Relaxed structures: Ti2Pd

In Ti2Pd, every Ti atom was replaced by Hf or Bi. Each began in the structure of Ti2Pd, and the atoms and the lattice relaxed within its symmetry.

Hf2Pd (I4/mmm), held on the lattice of Ti2Pd, relaxed in PBE (VASP):
{"group": "I4/mmm", "cell": {"a": 3.118, "c": 9.975}, "sites": [["Hf", "4e", 0, 0, 0.3411], ["Pd", "2a", 0, 0, 0]]}
